Relaxed structures: Ni4InBi

In Ni4InBi, every Ni atom was replaced by Co or Ag. Each began in the structure of Ni4InBi, and the atoms and the lattice relaxed within its symmetry.

Ni4InBi (P-6m2), unstable to distortion according to a learned potential, relaxed in r2SCAN (VASP):
{"group": "P-6m2", "cell": {"a": 4.33, "c": 5.295}, "sites": [["Bi", "1c", "1/3", "2/3", 0], ["In", "1b", 0, 0, 0.5], ["Ni", "1a", 0, 0, 0], ["Ni", "1d", "1/3", "2/3", 0.5], ["Ni", "2i", "2/3", "1/3", 0.2589]]}

Ni4InBi (P-6m2), unstable to distortion according to a learned potential, relaxed in PBEsol (VASP):
{"group": "P-6m2", "cell": {"a": 4.31, "c": 5.262}, "sites": [["Bi", "1c", "1/3", "2/3", 0], ["In", "1b", 0, 0, 0.5], ["Ni", "1a", 0, 0, 0], ["Ni", "1d", "1/3", "2/3", 0.5], ["Ni", "2i", "2/3", "1/3", 0.2579]]}

Co4InBi (P-6m2), spin-polarized, unstable to distortion according to a learned potential, relaxed in r2SCAN (VASP):
{"group": "P-6m2", "cell": {"a": 4.393, "c": 5.335}, "sites": [["Bi", "1c", "1/3", "2/3", 0], ["Co", "1a", 0, 0, 0], ["Co", "1d", "1/3", "2/3", 0.5], ["Co", "2i", "2/3", "1/3", 0.2824], ["In", "1b", 0, 0, 0.5]]}

Ag4InBi (P-6m2), unstable to distortion according to a learned potential, relaxed in PBEsol (VASP):
{"group": "P-6m2", "cell": {"a": 4.86, "c": 5.915}, "sites": [["Ag", "1a", 0, 0, 0], ["Ag", "1d", "1/3", "2/3", 0.5], ["Ag", "2i", "2/3", "1/3", 0.2607], ["Bi", "1c", "1/3", "2/3", 0], ["In", "1b", 0, 0, 0.5]]}
